Relaxed structures from a DFT study of Si on As's site in As2Se3 (P21/c)

They can include metastable forms and reference structures, such as a clean host or a free molecule. Learned potentials proposed many of the starting structures, and made any amorphous part.

A periodic cell (As23Se36Si, charge -1), relaxed in r2SCAN+rVV10:
60
Lattice="0 9.9959 0 0.1042 0 12.0943 12.9675 0 0.0064" pbc="T T T"
As 3.796 6.759 0.144
As 8.143 6.751 0.14
As 12.44 6.74 0.155
Se 0.121 8.814 1.157
Se 4.467 8.819 1.165
Se 8.788 8.814 1.17
Se 1.929 2.022 1.473
Se 6.224 2.032 1.478
Se 10.564 2.003 1.483
Se 2.283 5.948 1.871
Se 6.614 5.93 1.857
Se 10.935 5.933 1.895
As 6.036 8.053 2.847
As 1.67 8.074 2.859
As 10.353 8.069 2.87
As 0.47 2.971 3.207
As 4.801 3.035 3.194
As 9.175 3.031 3.231
Se 8.463 0.901 4.146
Se 4.218 0.918 4.2
Se 12.918 0.867 4.245
Se 0.277 7.033 4.576
Se 4.629 7.056 4.579
Se 8.96 7.088 4.601
Se 10.713 3.678 4.929
Se 2.04 3.811 4.854
Se 6.357 3.814 4.875
As 2.696 1.776 5.916
As 7.036 1.76 5.907
Si 11.397 1.634 5.95
As 1.67 8.25 6.192
As 6.033 8.263 6.191
As 10.41 8.31 6.208
Se 2.362 6.191 7.213
Se 6.721 6.208 7.212
Se 11.003 6.176 7.21
Se 12.777 2.941 7.48
Se 4.117 2.999 7.516
Se 8.454 2.978 7.508
Se 0.156 9.042 7.926
Se 4.513 9.092 7.908
Se 8.891 9.124 7.927
As 12.549 6.896 8.905
As 3.92 6.964 8.892
As 8.294 6.982 8.882
As 2.696 2.008 9.236
As 7.044 1.987 9.232
As 11.402 1.965 9.195
Se 6.457 4.098 10.245
Se 10.793 4.073 10.241
Se 2.159 4.12 10.261
Se 11.152 7.947 10.624
Se 2.508 7.971 10.612
Se 6.863 7.968 10.61
Se 4.273 1.202 10.903
Se 8.59 1.199 10.924
Se 12.962 1.202 10.914
As 0.64 3.24 11.969
As 4.93 3.244 11.955
As 9.29 3.236 11.966

A periodic cell (As23Se36Si, charge +1), relaxed in r2SCAN+rVV10 with forces of up to 0.11 eV/Å left:
60
Lattice="0 9.9959 0 0.1042 0 12.0943 12.9675 0 0.0064" pbc="T T T"
As 3.802 6.757 0.143
As 8.158 6.826 0.179
As 12.476 6.754 0.166
Se 0.162 8.824 1.168
Se 4.445 8.808 1.19
Se 8.807 8.88 1.223
Se 1.893 2.072 1.382
Se 10.578 2.074 1.418
Se 6.205 2.058 1.474
Se 2.299 5.929 1.873
Se 6.632 5.947 1.878
Se 10.925 5.956 1.859
As 1.704 8.044 2.866
As 6.013 8.052 2.874
As 10.382 8.079 2.879
As 0.535 3.142 3.089
As 9.186 3.006 3.154
As 4.875 3.066 3.236
Se 12.732 1.023 4.047
Se 4.303 0.925 4.174
Se 0.302 7 4.569
Se 4.641 7.013 4.601
Se 8.933 7.132 4.595
Se 9.255 1.017 4.686
Se 10.661 4.148 4.721
Se 2.064 3.787 4.845
Se 6.57 3.799 4.856
Si 11.262 2.109 5.444
As 2.74 1.717 5.855
As 7.161 1.839 6.034
As 1.694 8.183 6.204
As 6.026 8.248 6.209
As 10.434 8.162 6.237
Se 2.402 6.13 7.219
Se 6.705 6.199 7.243
Se 10.999 6.078 7.285
Se 12.397 2.393 7.387
Se 4.147 2.907 7.478
Se 8.438 3.029 7.689
Se 0.18 8.941 7.945
Se 4.496 9.065 7.922
Se 8.913 9.051 7.937
As 12.603 6.822 8.947
As 3.929 6.936 8.914
As 8.246 6.959 8.944
As 2.749 1.906 9.214
As 11.029 1.771 9.348
As 6.921 1.976 9.335
Se 2.083 4.037 10.119
Se 10.666 4.018 10.186
Se 6.375 4.123 10.275
Se 11.185 7.906 10.618
Se 2.503 7.952 10.617
Se 6.841 7.998 10.646
Se 12.837 1.13 10.855
Se 4.292 1.167 10.931
Se 8.457 1.187 11.024
As 0.559 3.224 11.828
As 4.862 3.26 11.98
As 9.177 3.284 11.967

A periodic cell (As23Se36Si, net moment 1 μB), relaxed in r2SCAN+rVV10 with forces of up to 0.23 eV/Å left:
60
Lattice="0 9.9959 0 0.1042 0 12.0943 12.9675 0 0.0064" pbc="T T T"
As 3.795 6.777 0.141
As 12.468 6.787 0.141
As 8.141 6.832 0.193
Se 0.167 8.849 1.154
Se 4.422 8.832 1.194
Se 8.79 8.896 1.231
Se 1.871 2.067 1.393
Se 10.601 2.123 1.407
Se 6.211 2.053 1.485
Se 10.941 5.974 1.829
Se 2.288 5.931 1.861
Se 6.606 5.967 1.889
As 1.689 8.046 2.854
As 5.994 8.072 2.875
As 10.361 8.078 2.878
As 9.142 3.247 2.985
As 0.486 3.102 3.105
As 4.933 3.051 3.293
Se 12.715 0.982 4.059
Se 4.303 0.914 4.203
Se 0.289 6.993 4.557
Se 4.642 7.015 4.606
Se 8.913 7.091 4.572
Se 10.646 4.097 4.677
Se 6.659 3.725 4.871
Se 2.029 3.765 4.85
Se 9.35 0.776 5.017
Si 11.202 2.058 5.444
As 2.729 1.714 5.871
As 7.308 1.751 6.064
As 10.389 8.131 6.241
As 1.672 8.196 6.184
As 6.045 8.234 6.215
Se 2.386 6.146 7.205
Se 6.686 6.169 7.249
Se 12.429 2.529 7.332
Se 10.968 6.028 7.29
Se 4.133 2.926 7.476
Se 8.463 3.054 7.727
Se 0.149 8.957 7.908
Se 4.503 9.07 7.913
Se 8.868 8.979 7.959
As 12.56 6.832 8.916
As 3.921 6.945 8.899
As 8.242 6.889 8.968
As 2.739 1.938 9.217
As 11.101 1.789 9.258
As 6.937 2.03 9.35
Se 10.734 4.021 10.121
Se 2.082 4.062 10.133
Se 6.357 4.155 10.326
Se 11.158 7.922 10.6
Se 2.5 7.965 10.604
Se 6.839 7.99 10.648
Se 12.879 1.129 10.814
Se 4.276 1.183 10.935
Se 8.483 1.219 11.006
As 0.54 3.217 11.829
As 9.262 3.302 11.94
As 4.852 3.256 12.018

A periodic cell (As23Se36Si, charge -1), relaxed in r2SCAN+rVV10:
60
Lattice="0 9.9959 0 0.1042 0 12.0943 12.9675 0 0.0064" pbc="T T T"
As 3.808 6.747 0.145
As 12.411 6.743 0.13
As 8.144 6.753 0.148
Se 0.133 8.801 1.155
Se 4.469 8.809 1.171
Se 8.782 8.822 1.177
Se 1.945 2.021 1.475
Se 6.233 2.021 1.473
Se 10.582 2.01 1.46
Se 2.293 5.918 1.863
Se 6.624 5.917 1.867
Se 10.906 5.919 1.866
As 1.679 8.041 2.848
As 6.034 8.041 2.853
As 10.341 8.047 2.861
As 0.538 3.024 3.183
As 4.802 3.02 3.189
As 9.181 3.007 3.191
Se 4.221 0.91 4.209
Se 8.551 0.904 4.205
Se 12.915 0.921 4.221
Se 0.282 7.026 4.574
Se 4.629 7.036 4.58
Se 8.933 7.045 4.588
Se 2.116 3.84 4.832
Se 6.37 3.815 4.862
Se 10.724 3.792 4.876
As 2.7 1.793 5.915
As 7.043 1.778 5.918
As 11.437 1.782 5.998
As 1.678 8.236 6.192
As 6.035 8.239 6.195
As 10.348 8.259 6.199
Se 2.354 6.177 7.224
Se 6.697 6.181 7.226
Se 10.993 6.189 7.225
Se 4.121 2.978 7.525
Se 8.449 2.979 7.524
Se 12.813 2.996 7.578
Se 0.157 9.087 7.894
Se 4.515 9.071 7.908
Se 8.855 9.082 7.935
As 3.918 6.949 8.9
As 8.259 6.949 8.91
As 12.54 6.965 8.913
Si 11.381 1.909 9.198
As 2.692 1.966 9.241
As 7.044 1.962 9.246
Se 10.819 4.026 10.207
Se 2.14 4.08 10.248
Se 6.439 4.085 10.239
Se 2.514 7.961 10.625
Se 6.843 7.963 10.628
Se 11.138 7.995 10.627
Se 4.275 1.184 10.911
Se 8.569 1.192 10.939
Se 12.939 1.181 10.857
As 0.609 3.185 11.944
As 9.314 3.26 11.918
As 4.929 3.232 11.96

A periodic cell (As23Se36Si, charge +1), relaxed in r2SCAN+rVV10:
60
Lattice="0 9.9959 0 0.1042 0 12.0943 12.9675 0 0.0064" pbc="T T T"
As 3.775 6.747 0.141
As 8.116 6.789 0.122
As 12.464 6.786 0.151
Se 8.777 8.848 1.139
Se 0.135 8.83 1.203
Se 4.414 8.794 1.194
Se 6.261 1.976 1.469
Se 10.586 2.052 1.53
Se 1.892 1.99 1.559
Se 6.614 5.932 1.839
Se 2.249 5.906 1.855
Se 10.919 5.945 1.856
As 10.34 8.066 2.836
As 1.674 8.013 2.884
As 5.995 8.03 2.856
As 4.778 3.028 3.144
As 9.05 3.092 3.144
As 0.49 3.017 3.287
Se 8.45 0.932 4.067
Se 4.25 0.903 4.188
Se 12.794 0.91 4.295
Se 0.262 6.975 4.584
Se 4.605 6.997 4.574
Se 8.948 7.029 4.561
Se 6.316 3.836 4.828
Se 2.111 3.777 4.917
Se 10.565 3.804 4.891
As 11.028 1.645 5.824
As 6.953 1.746 5.805
As 2.784 1.731 5.957
As 1.67 8.189 6.194
As 6.002 8.213 6.179
As 10.392 8.174 6.176
Se 6.696 6.184 7.24
Se 2.347 6.147 7.252
Se 10.998 6.137 7.27
Se 8.434 2.983 7.352
Se 12.436 2.663 7.607
Se 4.214 2.936 7.565
Se 8.824 9.097 7.829
Se 0.172 9.054 7.907
Se 4.496 9.06 7.897
As 12.583 6.949 8.927
As 3.901 6.952 8.916
As 8.241 7.014 8.909
As 7.251 1.911 9.143
As 2.775 1.94 9.269
Si 11.396 2.381 9.6
Se 6.672 3.967 10.222
Se 2.188 4.054 10.295
Se 9.39 1.227 10.383
Se 10.78 4.391 10.436
Se 2.489 7.978 10.625
Se 6.827 8.027 10.62
Se 11.196 8.017 10.63
Se 4.337 1.148 10.923
Se 12.847 1.27 10.97
As 5.051 3.2 11.905
As 9.321 3.153 11.978
As 0.685 3.28 12.05

A periodic cell (As23Se36Si, atomic moments summing to 0.5 μB), relaxed in r2SCAN+rVV10:
60
Lattice="0 9.9959 0 0.1042 0 12.0943 12.9675 0 0.0064" pbc="T T T"
As 3.775 6.74 0.141
As 8.111 6.767 0.14
As 12.424 6.769 0.136
Se 0.117 8.817 1.18
Se 4.425 8.791 1.186
Se 8.76 8.829 1.164
Se 1.905 1.998 1.486
Se 6.271 1.988 1.458
Se 10.603 2.051 1.496
Se 2.243 5.923 1.857
Se 6.602 5.923 1.862
Se 10.907 5.944 1.867
As 1.663 8.037 2.87
As 5.998 8.034 2.862
As 10.318 8.062 2.859
As 0.519 3.022 3.218
As 4.833 3.009 3.169
As 9.139 3.053 3.178
Se 8.532 0.921 4.146
Se 4.263 0.893 4.196
Se 12.872 0.92 4.246
Se 0.256 7.01 4.583
Se 4.603 7.015 4.586
Se 8.923 7.037 4.584
Se 2.124 3.796 4.861
Se 6.374 3.815 4.852
Se 10.674 3.796 4.887
As 11.29 1.726 5.928
As 2.758 1.75 5.922
As 7.039 1.756 5.879
As 1.655 8.223 6.198
As 6.005 8.223 6.197
As 10.339 8.229 6.196
Se 2.322 6.166 7.236
Se 6.685 6.176 7.238
Se 10.978 6.174 7.243
Se 4.162 2.949 7.543
Se 12.688 2.92 7.549
Se 8.491 2.968 7.454
Se 0.155 9.092 7.909
Se 4.493 9.062 7.913
Se 8.81 9.098 7.896
As 3.889 6.942 8.904
As 8.238 6.979 8.913
As 12.54 6.973 8.915
As 7.193 1.913 9.214
As 2.744 1.942 9.256
Si 11.387 2.247 9.383
Se 6.581 4.015 10.233
Se 2.162 4.058 10.26
Se 10.812 4.276 10.321
Se 2.489 7.966 10.624
Se 6.812 7.977 10.627
Se 11.144 8.011 10.629
Se 8.996 1.224 10.719
Se 4.322 1.162 10.913
Se 12.814 1.224 10.902
As 5.011 3.211 11.926
As 0.628 3.229 11.972
As 9.317 3.254 11.973

A periodic cell (As47Se72Si, charge -1), relaxed in r2SCAN+rVV10:
120
Lattice="0.1042 9.9959 12.0943 -0.1042 9.9959 -12.0943 -12.9675 9.9959 -0.0064" pbc="T T T"
Se -2.503 12.011 -10.611
Se -6.45 15.903 -10.236
As -11.37 18.024 -9.25
As -3.895 13.017 -8.865
Se -4.516 10.903 -7.884
Se -0.154 10.908 -7.88
Se -12.77 17.013 -7.521
Se -8.441 17.019 -7.519
Se -6.683 13.799 -7.229
Se -2.32 13.779 -7.207
As -6.026 11.759 -6.162
As -10.347 21.775 -6.186
As -1.64 11.755 -6.087
As -2.729 8.259 -5.9
As -11.378 18.247 -5.919
As -7.049 18.246 -5.914
Se -2.07 6.197 -4.869
Se -10.712 16.193 -4.876
Se -6.386 16.192 -4.873
Se -2.084 16.178 -4.872
Se -8.947 12.98 -4.576
Se -4.635 12.994 -4.578
Se -8.942 22.975 -4.579
Se -0.261 12.993 -4.537
Se -4.222 9.086 -4.161
Se -12.899 19.094 -4.21
Se -8.56 19.092 -4.195
Se -4.239 19.088 -4.196
As -4.83 6.958 -3.2
As -0.502 6.979 -3.197
As -9.143 16.969 -3.203
As -4.81 16.963 -3.198
As -0.522 16.955 -3.193
Si -1.687 11.94 -2.889
As -10.352 11.97 -2.852
As -6.025 11.965 -2.852
As -10.373 21.97 -2.852
As -6.026 21.967 -2.846
Se -10.94 14.088 -1.856
Se -6.63 14.086 -1.857
Se -2.26 14.058 -1.893
Se -2.294 4.089 -1.841
Se -10.913 24.081 -1.833
Se -6.235 7.963 -1.469
Se -1.911 7.974 -1.466
Se -10.549 17.976 -1.474
Se -6.219 17.974 -1.471
Se -1.911 17.988 -1.467
Se -0.133 1.197 -1.174
Se -8.782 11.199 -1.18
Se -4.483 11.197 -1.178
Se -0.124 11.197 -1.24
Se -8.78 21.177 -1.191
Se -4.453 21.185 -1.174
As -3.752 13.265 -0.19
As -3.801 3.24 -0.113
As -12.445 13.243 -0.127
As -8.12 13.245 -0.124
As -12.461 23.193 -0.144
As -8.137 23.222 -0.136
As -4.833 6.747 0.134
As -0.514 6.756 0.136
As -9.153 16.747 0.128
As -4.822 16.746 0.135
As -0.536 16.729 0.129
As -9.163 26.737 0.135
Se -8.507 8.803 1.172
Se -4.182 8.807 1.169
Se -12.816 18.812 1.158
Se -8.501 18.8 1.177
Se -4.184 18.805 1.185
Se -12.842 28.78 1.17
Se -2.392 12.002 1.446
Se -11.047 12.009 1.457
Se -6.719 12.008 1.462
Se -11.037 21.999 1.484
Se -6.736 22.007 1.475
Se -2.02 5.906 1.862
Se -10.662 15.903 1.851
Se -6.342 15.901 1.852
Se -2.045 15.901 1.859
Se -10.678 25.896 1.853
As -6.935 8.03 2.846
As -2.61 8.032 2.843
As -11.267 18.024 2.84
As -6.926 18.022 2.846
As -2.613 18.026 2.858
As -12.442 13.015 3.203
As -8.134 13.007 3.194
As -3.795 13.003 3.167
As -12.448 23.007 3.186
As -8.151 23.012 3.196
Se -8.72 10.892 4.195
Se -4.393 10.893 4.186
Se -0.067 10.893 4.202
Se -8.727 20.894 4.201
Se -4.013 7.027 4.575
Se -12.666 17.013 4.573
Se -8.334 17.018 4.576
Se -4.019 17.02 4.587
Se -10.838 13.825 4.827
Se -6.557 13.806 4.856
Se -2.247 13.806 4.858
Se -10.891 23.799 4.873
As -5.909 11.754 5.901
As -1.589 11.756 5.905
As -10.24 21.748 5.917
As -2.614 8.245 6.182
As -11.269 18.235 6.178
As -6.937 18.242 6.182
Se -10.627 16.177 7.225
Se -6.3 16.183 7.224
Se -4.518 12.979 7.514
Se -0.202 12.981 7.519
Se -12.78 19.076 7.903
Se -8.454 19.079 7.904
As -9.052 16.957 8.892
As -1.601 11.97 9.25
Se -6.508 14.087 10.247
Se -10.454 17.965 10.623

A periodic cell (As47Se72Si, charge +1), relaxed in r2SCAN+rVV10:
120
Lattice="0.1042 9.9959 12.0943 -0.1042 9.9959 -12.0943 -12.9675 9.9959 -0.0064" pbc="T T T"
Se -2.521 12.073 -10.641
Se -6.422 15.942 -10.274
As -11.337 18.022 -9.238
As -3.993 13.074 -8.973
Se -4.585 10.921 -8.028
Se -0.273 10.911 -7.837
Se -12.748 16.992 -7.526
Se -8.414 17.02 -7.53
Se -6.725 13.838 -7.271
Se -2.469 13.791 -7.221
As -1.999 11.645 -6.27
As -6.099 11.746 -6.304
As -10.307 21.737 -6.179
As -2.668 8.197 -5.949
As -11.364 18.225 -5.916
As -7.029 18.245 -5.919
Se -2.07 6.164 -4.855
Se -10.688 16.179 -4.872
Se -6.363 16.2 -4.873
Se -2.044 16.196 -4.862
Se -4.633 12.994 -4.748
Se -8.87 12.945 -4.559
Se -8.927 22.98 -4.579
Se -0.657 12.745 -4.484
Se -4.232 9.108 -4.285
Se -12.887 19.06 -4.203
Se -8.544 19.088 -4.196
Se -4.215 19.113 -4.211
As -0.463 6.939 -3.205
As -4.805 7.019 -3.21
As -9.128 16.968 -3.201
As -4.797 16.999 -3.206
As -0.478 17.017 -3.195
As -5.816 11.941 -2.944
As -10.336 21.978 -2.86
As -6.017 21.973 -2.86
As -10.306 11.959 -2.834
Si -1.684 12.402 -2.486
Se -2.259 4.11 -1.875
Se -10.934 24.095 -1.85
Se -6.378 13.98 -1.842
Se -10.863 14.081 -1.829
Se -3.654 11.221 -1.719
Se -2.3 14.399 -1.613
Se -1.866 7.956 -1.481
Se -6.206 8.062 -1.495
Se -10.546 17.974 -1.482
Se -6.217 17.986 -1.482
Se -1.865 18.069 -1.477
Se -0.109 1.215 -1.159
Se -8.714 11.161 -1.194
Se -8.781 21.198 -1.187
Se -4.446 21.214 -1.185
Se -0.215 11.276 -1.14
As -3.796 3.289 -0.172
As -8.014 13.188 -0.164
As -8.118 23.264 -0.167
As -3.705 13.102 -0.059
As -12.421 13.263 -0.125
As -12.371 23.282 -0.061
As -0.49 6.748 0.142
As -4.819 6.809 0.095
As -9.154 16.743 0.121
As -4.817 16.77 0.119
As -0.474 16.82 0.117
As -9.14 26.765 0.119
Se -4.167 8.863 1.133
Se -8.501 8.817 1.18
Se -12.8 18.804 1.161
Se -8.493 18.792 1.167
Se -4.162 18.812 1.169
Se -12.795 28.842 1.197
Se -6.741 22.031 1.442
Se -11.076 12.036 1.523
Se -6.684 11.962 1.48
Se -10.995 22.002 1.489
Se -2.308 11.993 1.552
Se -10.659 15.898 1.849
Se -6.324 15.903 1.833
Se -1.989 15.926 1.824
Se -10.659 25.907 1.833
Se -2.041 5.947 1.853
As -6.914 8.05 2.84
As -2.597 8.084 2.825
As -11.238 18.021 2.84
As -6.926 18.015 2.839
As -2.584 18.029 2.834
As -8.181 23.04 3.145
As -12.503 13.027 3.245
As -8.096 13.015 3.189
As -3.788 13.028 3.235
As -12.407 23.022 3.223
Se -8.697 10.899 4.193
Se -4.37 10.901 4.211
Se -0.03 10.901 4.212
Se -8.711 20.909 4.165
Se -4 7.05 4.549
Se -12.655 17.011 4.56
Se -8.333 16.992 4.556
Se -3.982 16.996 4.554
Se -10.913 13.785 4.902
Se -6.533 13.799 4.856
Se -2.209 13.809 4.88
Se -10.838 23.799 4.89
As -5.888 11.75 5.924
As -1.548 11.755 5.928
As -10.189 21.74 5.926
As -6.942 18.23 6.148
As -2.601 8.246 6.17
As -11.248 18.232 6.155
Se -10.602 16.19 7.225
Se -6.261 16.201 7.218
Se -4.496 12.984 7.515
Se -0.155 12.979 7.527
Se -12.751 19.113 7.869
Se -8.445 19.089 7.867
As -9.024 16.977 8.886
As -1.571 11.973 9.252
Se -6.502 14.108 10.21
Se -10.425 18.002 10.608

A periodic cell (As47Se72Si, atomic moments summing to 0.5 μB), relaxed in r2SCAN+rVV10:
120
Lattice="0.1042 9.9959 12.0943 -0.1042 9.9959 -12.0943 -12.9675 9.9959 -0.0064" pbc="T T T"
Se -2.504 12.025 -10.646
Se -6.446 15.909 -10.255
As -11.366 18.021 -9.256
As -3.928 13.028 -8.931
Se -4.52 10.898 -7.958
Se -0.187 10.914 -7.875
Se -12.771 17.008 -7.53
Se -8.44 17.012 -7.531
Se -6.671 13.813 -7.255
Se -2.372 13.789 -7.238
As -1.759 11.727 -6.179
As -6.017 11.752 -6.23
As -10.331 21.753 -6.194
As -2.711 8.24 -5.936
As -11.379 18.246 -5.931
As -7.043 18.24 -5.93
Se -2.082 6.193 -4.871
Se -10.725 16.194 -4.881
Se -6.388 16.191 -4.879
Se -2.075 16.203 -4.883
Se -4.585 12.973 -4.652
Se -8.902 12.965 -4.587
Se -0.381 12.958 -4.564
Se -8.942 22.975 -4.584
Se -4.243 9.085 -4.222
Se -12.893 19.085 -4.211
Se -8.555 19.081 -4.206
Se -4.242 19.103 -4.211
As -4.833 6.978 -3.205
As -0.502 6.972 -3.205
As -9.151 16.965 -3.211
As -4.814 16.981 -3.213
As -0.509 16.991 -3.208
As -5.886 11.93 -2.882
As -10.312 11.965 -2.856
As -10.351 21.967 -2.861
As -6.023 21.968 -2.863
Si -1.657 12.261 -2.731
Se -2.281 4.098 -1.871
Se -6.492 14.032 -1.862
Se -10.894 14.085 -1.86
Se -10.939 24.079 -1.854
Se -2.275 14.271 -1.781
Se -6.239 7.994 -1.483
Se -1.912 7.97 -1.478
Se -10.555 17.974 -1.484
Se -6.228 17.974 -1.483
Se -1.896 18.033 -1.482
Se -4.102 11.208 -1.373
Se -0.111 1.195 -1.182
Se -8.739 11.171 -1.197
Se -0.24 11.23 -1.216
Se -8.774 21.184 -1.198
Se -4.446 21.195 -1.196
As -3.796 3.257 -0.152
As -8.055 13.215 -0.166
As -8.13 23.239 -0.152
As -12.427 13.248 -0.15
As -3.755 13.23 -0.121
As -12.44 23.227 -0.124
As -4.839 6.769 0.115
As -0.515 6.754 0.126
As -9.158 16.747 0.117
As -4.827 16.753 0.119
As -0.514 16.775 0.113
As -9.161 26.743 0.119
Se -8.517 8.803 1.171
Se -4.19 8.827 1.152
Se -12.822 18.806 1.153
Se -8.502 18.799 1.162
Se -4.186 18.806 1.167
Se -12.829 28.814 1.172
Se -6.686 11.981 1.449
Se -6.729 22.01 1.445
Se -11.05 12.016 1.463
Se -2.359 12.025 1.487
Se -11.036 21.996 1.46
Se -2.035 5.925 1.848
Se -10.674 15.905 1.836
Se -6.34 15.899 1.836
Se -2.021 15.913 1.835
Se -10.678 25.899 1.837
As -6.936 8.029 2.835
As -2.621 8.051 2.829
As -11.258 18.027 2.829
As -6.934 18.015 2.832
As -2.61 18.028 2.835
As -12.459 13.023 3.191
As -8.109 13.007 3.163
As -3.788 13.032 3.2
As -12.428 23.015 3.193
As -8.137 23.019 3.17
Se -8.709 10.902 4.182
Se -4.383 10.911 4.187
Se -0.061 10.906 4.197
Se -8.704 20.897 4.176
Se -4.019 7.035 4.559
Se -12.667 17.016 4.555
Se -8.341 17.005 4.558
Se -4.01 17.009 4.563
Se -10.859 13.801 4.836
Se -6.558 13.793 4.846
Se -2.219 13.807 4.87
Se -10.856 23.798 4.862
As -5.899 11.749 5.907
As -1.571 11.753 5.918
As -10.206 21.743 5.907
As -2.624 8.26 6.163
As -11.266 18.232 6.16
As -6.948 18.234 6.16
Se -10.624 16.177 7.211
Se -6.29 16.186 7.211
Se -4.509 12.982 7.507
Se -0.17 12.98 7.513
Se -12.772 19.103 7.876
Se -8.457 19.08 7.881
As -9.05 16.962 8.878
As -1.575 11.974 9.241
Se -6.512 14.09 10.224
Se -10.446 17.98 10.609

A periodic cell (As23Se36Si, charge +1), relaxed in HSE06:
60
Lattice="0 9.9959 0 0.1042 0 12.0943 12.9675 0 0.0064" pbc="T T T"
As 3.778 6.754 0.147
As 8.116 6.803 0.127
As 12.461 6.79 0.156
Se 8.767 8.844 1.148
Se 0.131 8.821 1.203
Se 4.41 8.793 1.192
Se 6.236 2.007 1.484
Se 1.874 2.021 1.568
Se 10.591 2.065 1.55
Se 2.25 5.935 1.845
Se 6.608 5.967 1.827
Se 10.909 5.976 1.841
As 5.988 8.045 2.846
As 10.332 8.078 2.826
As 1.674 8.023 2.871
As 4.784 3.034 3.159
As 9.066 3.089 3.157
As 0.488 3.031 3.296
Se 8.456 0.955 4.075
Se 4.244 0.933 4.195
Se 12.796 0.943 4.302
Se 0.285 7.005 4.579
Se 4.624 7.018 4.567
Se 8.964 7.053 4.553
Se 6.327 3.821 4.826
Se 2.102 3.772 4.915
Se 10.578 3.789 4.89
As 6.958 1.746 5.799
As 11.044 1.65 5.826
As 2.769 1.735 5.943
As 1.679 8.183 6.197
As 5.998 8.208 6.186
As 10.384 8.179 6.177
Se 2.344 6.153 7.249
Se 6.689 6.19 7.239
Se 8.414 2.964 7.35
Se 10.991 6.153 7.261
Se 12.4 2.65 7.616
Se 4.179 2.904 7.56
Se 8.82 9.068 7.823
Se 0.175 9.026 7.895
Se 4.484 9.032 7.888
As 3.896 6.941 8.905
As 12.574 6.941 8.912
As 8.236 7.003 8.897
As 7.273 1.893 9.146
As 2.775 1.93 9.282
Si 11.38 2.383 9.625
Se 6.693 3.921 10.233
Se 2.193 4.025 10.309
Se 9.403 1.232 10.384
Se 10.782 4.394 10.465
Se 2.507 7.948 10.62
Se 6.842 8.001 10.612
Se 11.212 7.996 10.622
Se 4.352 1.148 10.911
Se 12.837 1.271 10.982
As 5.056 3.184 11.895
As 9.35 3.131 11.973
As 0.677 3.27 12.042

A periodic cell (As23Se36Si, net moment 1 μB), relaxed in HSE06:
60
Lattice="0 9.9959 0 0.1042 0 12.0943 12.9675 0 0.0064" pbc="T T T"
As 8.109 6.773 0.148
As 3.772 6.748 0.156
As 12.419 6.777 0.152
Se 0.11 8.817 1.181
Se 4.418 8.791 1.188
Se 8.75 8.822 1.171
Se 1.89 2.026 1.497
Se 6.251 2.014 1.469
Se 10.589 2.071 1.5
Se 2.238 5.943 1.852
Se 6.594 5.952 1.852
Se 10.895 5.968 1.858
As 10.312 8.072 2.847
As 1.657 8.043 2.854
As 5.989 8.044 2.851
As 0.523 3.035 3.228
As 4.838 3.018 3.181
As 9.153 3.06 3.189
Se 4.265 0.924 4.204
Se 8.543 0.949 4.156
Se 12.878 0.948 4.249
Se 0.275 7.039 4.577
Se 4.619 7.037 4.58
Se 8.94 7.064 4.577
Se 6.381 3.806 4.85
Se 2.13 3.794 4.855
Se 10.683 3.795 4.887
As 11.3 1.738 5.921
As 2.751 1.756 5.909
As 7.043 1.76 5.871
As 1.662 8.219 6.199
As 6.003 8.217 6.2
As 10.336 8.234 6.196
Se 2.317 6.176 7.235
Se 6.677 6.183 7.236
Se 10.971 6.194 7.243
Se 4.14 2.921 7.538
Se 8.469 2.944 7.459
Se 12.677 2.91 7.547
Se 4.484 9.03 7.901
Se 0.153 9.056 7.896
Se 8.802 9.063 7.889
As 3.882 6.932 8.896
As 8.227 6.967 8.904
As 12.533 6.963 8.91
As 7.204 1.901 9.228
As 2.752 1.931 9.263
Si 11.407 2.24 9.39
Se 6.584 3.978 10.246
Se 2.166 4.023 10.275
Se 10.815 4.256 10.329
Se 2.507 7.938 10.623
Se 6.827 7.951 10.623
Se 11.159 7.986 10.628
Se 8.992 1.219 10.725
Se 4.33 1.166 10.908
Se 12.829 1.228 10.905
As 5.009 3.202 11.924
As 0.626 3.223 11.972
As 9.325 3.239 11.958

A periodic cell (As23Se36Si, charge -1), relaxed in HSE06:
60
Lattice="0 9.9959 0 0.1042 0 12.0943 12.9675 0 0.0064" pbc="T T T"
As 12.411 6.747 0.142
As 3.8 6.755 0.155
As 8.136 6.757 0.153
Se 0.124 8.793 1.16
Se 4.461 8.802 1.175
Se 8.774 8.809 1.179
Se 1.926 2.039 1.479
Se 6.215 2.044 1.474
Se 10.562 2.034 1.467
Se 2.28 5.944 1.855
Se 6.613 5.949 1.86
Se 10.897 5.954 1.861
As 1.673 8.051 2.839
As 6.025 8.055 2.846
As 10.334 8.062 2.857
As 0.539 3.041 3.185
As 4.811 3.028 3.195
As 9.188 3.023 3.199
Se 4.232 0.939 4.217
Se 8.558 0.943 4.215
Se 12.928 0.958 4.222
Se 0.3 7.051 4.571
Se 4.648 7.062 4.578
Se 8.952 7.069 4.584
Se 2.112 3.827 4.834
Se 6.378 3.803 4.856
Se 10.731 3.787 4.872
As 2.708 1.798 5.91
As 7.042 1.78 5.914
As 11.435 1.785 5.98
As 1.681 8.234 6.196
As 6.033 8.234 6.207
As 10.338 8.247 6.216
Se 2.343 6.188 7.227
Se 6.689 6.183 7.223
Se 10.989 6.185 7.222
Se 4.103 2.954 7.534
Se 8.43 2.953 7.527
Se 12.795 2.972 7.563
Se 4.508 9.043 7.904
Se 0.157 9.053 7.886
Se 8.841 9.06 7.932
As 3.911 6.937 8.889
As 8.252 6.942 8.891
As 12.529 6.952 8.901
Si 11.395 1.899 9.21
As 2.696 1.96 9.255
As 7.054 1.954 9.258
Se 10.83 4.004 10.223
Se 6.449 4.056 10.248
Se 2.155 4.059 10.261
Se 2.53 7.935 10.617
Se 6.859 7.932 10.617
Se 11.156 7.964 10.625
Se 4.281 1.188 10.907
Se 8.584 1.199 10.933
Se 12.95 1.183 10.873
As 0.614 3.183 11.935
As 4.934 3.224 11.946
As 9.321 3.253 11.91
